Relaxed structures: Cd3HgZnS5

In Cd3HgZnS5, one Cd atom in 9 (site 1 of 3) was replaced by Cu or Ga. All runs used one cell of 30 atoms, in which the atoms and the lattice relaxed.

Cd3HgZnS5 (P1), relaxed in r2SCAN+SOC:
30
Lattice="1.5734 -4.0709 -5.5725 -1.5731 -8.1404 5.5716 -10.644 2.0355 -0.0066" pbc="T T T"
Cd -5.066 -2.036 -4.442
Zn -1.186 -6.106 -3.354
S -5.511 -4.071 -3.006
Hg -7.953 -4.07 -2.276
S -1.522 -8.141 -2.149
S -1.522 -4.071 -2.149
Cd -3.844 -8.141 -1.093
Cd -3.844 -4.071 -1.093
S -8.305 -6.105 -0.775
S -8.305 -2.035 -0.775
Cd -0.085 -8.14 -0.042
Cd -0.085 -4.07 -0.042
S -4.209 -10.176 0.381
S -4.209 -6.106 0.381
S -4.209 -2.035 0.382
Cd -6.639 -6.106 1.13
Cd -6.639 -2.035 1.131
S -0.567 -10.176 1.401
S -0.567 -6.105 1.401
S -0.567 -2.035 1.401
Zn -2.76 -10.176 2.218
Zn -2.76 -6.106 2.218
S -7.085 -8.141 2.566
S -7.085 -4.07 2.566
Hg -9.526 -8.14 3.296
Hg -9.526 -4.069 3.296
S -3.095 -8.141 3.423
Cd -5.417 -8.141 4.479
S -9.878 -6.105 4.797
Cd -1.658 -8.14 5.53

Cu substituting for Cd (site 1 of 3) in Cd3HgZnS5 (P1), 1 in 9, relaxed in r2SCAN:
30
Lattice="1.562 -4.0322 -5.5271 -1.538 -8.0674 5.5362 -10.5689 2.0374 -0.0228" pbc="T T T"
Zn -1.129 -6.006 -3.357
S -5.48 -4.023 -2.973
Hg -7.975 -4.005 -2.366
S -1.447 -8.04 -2.146
S -1.492 -4.019 -2.122
Cd -3.761 -8.06 -1.089
Cd -3.807 -4.036 -1.078
S -8.212 -6.011 -0.789
S -8.232 -1.998 -0.787
Cd -0.054 -8.111 -0.018
Cd -0.065 -3.983 -0.014
S -4.179 -10.066 0.403
S -4.132 -6.058 0.414
S -4.174 -2.002 0.374
Cd -6.638 -10.073 1.091
Cd -6.56 -6.046 1.119
Cd -6.592 -2.011 1.121
S -0.529 -10.243 1.27
S -0.544 -1.84 1.251
S -0.514 -6.052 1.395
Zn -2.679 -10.062 2.215
Zn -2.681 -6.08 2.251
S -7.033 -8.052 2.575
S -7.028 -4.036 2.572
Hg -9.531 -8.004 3.226
Hg -9.462 -4.099 3.344
S -2.914 -8.074 3.52
Cd -5.287 -8.048 4.437
S -10.016 -6.074 4.833
Cu -1.651 -8.051 5.476

Cu substituting for Cd (site 1 of 3) in Cd3HgZnS5 (P1), 1 in 9, relaxed in PBEsol:
30
Lattice="1.5499 -4.0011 -5.4802 -1.5248 -8.0038 5.4885 -10.4684 2.0227 -0.018" pbc="T T T"
Zn -1.11 -5.962 -3.326
S -5.427 -3.991 -2.951
Hg -7.894 -3.973 -2.331
S -1.434 -7.979 -2.125
S -1.475 -3.987 -2.103
Cd -3.728 -7.999 -1.08
Cd -3.77 -4.004 -1.071
S -8.137 -5.964 -0.782
S -8.153 -1.98 -0.78
Cd -0.057 -8.05 -0.011
Cd -0.066 -3.951 -0.009
S -4.14 -9.989 0.396
S -4.096 -6.011 0.405
S -4.135 -1.986 0.367
Cd -6.575 -9.993 1.078
Cd -6.499 -5.998 1.11
Cd -6.529 -1.995 1.113
S -0.529 -1.821 1.238
S -0.514 -10.168 1.259
S -0.506 -6.004 1.383
Zn -2.649 -9.977 2.199
Zn -2.66 -6.035 2.237
S -6.965 -4.004 2.547
S -6.968 -7.99 2.55
Hg -9.435 -7.935 3.211
Hg -9.372 -4.064 3.321
S -2.884 -8.01 3.502
Cd -5.24 -7.984 4.396
S -9.928 -6.022 4.794
Cu -1.638 -7.987 5.432

Ga substituting for Cd (site 1 of 3) in Cd3HgZnS5 (P1), 1 in 9, relaxed in r2SCAN:
30
Lattice="1.5731 -4.0745 -5.546 -1.5708 -8.1384 5.5388 -10.6885 2.0374 -0.02" pbc="T T T"
Cd -5.171 -2.018 -4.42
Zn -1.199 -6.07 -3.388
Zn -1.202 -2.109 -3.359
S -5.514 -4.08 -3.009
Hg -7.964 -4.045 -2.276
S -1.485 -8.111 -2.173
S -1.533 -4.089 -2.133
Cd -3.812 -8.134 -1.101
Cd -3.867 -4.095 -1.085
S -8.335 -6.096 -0.785
S -8.356 -2.024 -0.762
Cd -0.06 -8.163 -0.06
Cd -0.079 -4.063 -0.037
Ga -0.128 -0.007 -0.047
S -4.266 -10.15 0.39
S -4.195 -6.128 0.409
S -4.235 -2.039 0.356
Cd -6.647 -6.092 1.096
Cd -6.671 -2.059 1.122
S -0.582 -10.336 1.244
S -0.56 -1.881 1.267
S -0.564 -6.125 1.376
Zn -2.726 -6.08 2.219
S -7.077 -8.109 2.563
S -7.092 -4.089 2.576
Hg -9.549 -8.126 3.262
Hg -9.547 -4.068 3.27
S -2.978 -8.17 3.517
Cd -5.413 -8.117 4.471
S -10.172 -6.101 4.849

Ga substituting for Cd (site 1 of 3) in Cd3HgZnS5 (P1), 1 in 9, relaxed in PBEsol:
30
Lattice="1.5596 -4.0432 -5.5062 -1.5573 -8.0808 5.5027 -10.5772 2.0227 -0.0149" pbc="T T T"
Cd -5.103 -2.002 -4.385
Zn -1.183 -6.028 -3.355
Zn -1.183 -2.083 -3.33
S -5.457 -4.048 -2.988
Hg -7.878 -4.016 -2.255
S -1.478 -8.053 -2.15
S -1.516 -4.056 -2.115
Cd -3.785 -8.072 -1.092
Cd -3.829 -4.064 -1.075
S -8.249 -6.047 -0.78
S -8.266 -2.016 -0.753
Cd -0.066 -8.098 -0.057
Cd -0.083 -4.036 -0.034
Ga -0.116 -0.007 -0.045
S -4.216 -10.076 0.384
S -4.161 -6.081 0.401
S -4.192 -2.024 0.351
Cd -6.585 -6.045 1.095
Cd -6.599 -2.044 1.122
S -0.554 -10.243 1.26
S -0.542 -1.882 1.275
S -0.553 -6.079 1.371
Zn -2.705 -6.039 2.208
S -7.017 -8.05 2.544
S -7.032 -4.058 2.556
Hg -9.455 -8.086 3.256
Hg -9.459 -4.038 3.264
S -2.961 -8.107 3.488
Cd -5.366 -8.061 4.441
S -10.033 -6.066 4.799

Ga substituting for Cd (site 1 of 3) in Cd3HgZnS5 (P1), 1 in 9, relaxed in r2SCAN+SOC:
30
Lattice="1.571 -4.0728 -5.5406 -1.5685 -8.1348 5.5333 -10.673 2.0368 -0.0196" pbc="T T T"
Cd -5.163 -2.017 -4.417
Zn -1.194 -6.068 -3.382
Zn -1.197 -2.107 -3.353
S -5.513 -4.078 -3.007
Hg -7.952 -4.042 -2.275
S -1.484 -8.107 -2.168
S -1.53 -4.087 -2.129
Cd -3.812 -8.129 -1.101
Cd -3.865 -4.093 -1.085
S -8.32 -6.091 -0.795
S -8.341 -2.024 -0.771
Cd -0.057 -8.158 -0.058
Cd -0.076 -4.063 -0.035
Ga -0.123 -0.007 -0.046
S -4.258 -10.145 0.391
S -4.191 -6.125 0.409
S -4.229 -2.038 0.357
Cd -6.642 -6.088 1.094
Cd -6.664 -2.058 1.121
S -0.572 -10.33 1.249
S -0.551 -1.881 1.27
S -0.557 -6.122 1.38
Zn -2.72 -6.077 2.218
S -7.075 -8.105 2.56
S -7.092 -4.088 2.573
Hg -9.536 -8.126 3.26
Hg -9.536 -4.066 3.272
S -2.974 -8.166 3.516
Cd -5.409 -8.113 4.466
S -10.15 -6.099 4.833
